Relaxed structures: Li6SbAs

One point defect at a time was put into Li6SbAs: Li vacancy (next to 1 As, 4 Li and 3 Sb); Sb vacancy; As vacancy. The perfect cell has 32 atoms. Its lattice was held, and the atoms relaxed.

Li6SbAs (R-3m), relaxed in PBEsol (GPAW):
{"group": "R-3m", "cell": {"a": 4.474, "c": 21.889}, "sites": [["As", "3b", 0, 0, 0.5], ["Li", "6c", 0, 0, 0.1295], ["Li", "6c", 0, 0, 0.2533], ["Li", "6c", 0, 0, 0.3804], ["Sb", "3a", 0, 0, 0]]}

A neutral Li vacancy (next to 1 As, 4 Li and 3 Sb) in Li6SbAs (R-3m), 32-atom cell, spin-polarized, relaxed in PBEsol (GPAW):
{"group": "R3m", "cell": {"a": 8.947, "c": 21.889}, "sites": [["As", "3a", 0, 0, 0.9972], ["As", "9b", 0.0072, 0.5036, 0.003], ["Li", "3a", 0, 0, 0.115], ["Li", "3a", 0, 0, 0.243], ["Li", "3a", 0, 0, 0.3714], ["Li", "3a", 0, 0, 0.6302], ["Li", "3a", 0, 0, 0.7733], ["Li", "9b", 0.0059, 0.5029, 0.119], ["Li", "9b", 0.0065, 0.5032, 0.367], ["Li", "9b", 0.1678, 0.3355, 0.0867], ["Li", "9b", 0.1733, 0.3467, 0.9647], ["Li", "9b", 0.1737, 0.3473, 0.2192], ["Li", "9b", 0.2189, 0.4377, 0.5718], ["Sb", "3a", 0, 0, 0.4994], ["Sb", "9b", 0.1702, 0.3404, 0.832]]}

A neutral Sb vacancy in Li6SbAs (R-3m), 32-atom cell, spin-polarized, relaxed in PBEsol (GPAW):
{"group": "R-3m", "cell": {"a": 8.947, "c": 21.889}, "sites": [["As", "3b", 0, 0, 0.5], ["As", "9d", 0, 0.5, 0.5], ["Li", "6c", 0, 0, 0.1288], ["Li", "6c", 0, 0, 0.2559], ["Li", "6c", 0, 0, 0.378], ["Li", "18h", 0.0117, 0.5058, 0.8719], ["Li", "18h", 0.0162, 0.5081, 0.6214], ["Li", "18h", 0.0217, 0.5108, 0.2463], ["Sb", "9e", 0, 0.5, 0]]}

A neutral As vacancy in Li6SbAs (R-3m), 32-atom cell, spin-polarized, relaxed in PBEsol (GPAW):
{"group": "R-3m", "cell": {"a": 8.947, "c": 21.889}, "sites": [["As", "9e", 0, 0.5, 0], ["Li", "6c", 0, 0, 0.1136], ["Li", "6c", 0, 0, 0.2423], ["Li", "6c", 0, 0, 0.3676], ["Li", "18h", 0.0035, 0.5018, 0.8812], ["Li", "18h", 0.0057, 0.5029, 0.3702], ["Li", "18h", 0.0154, 0.5077, 0.2436], ["Sb", "3b", 0, 0, 0.5], ["Sb", "9d", 0, 0.5, 0.5]]}
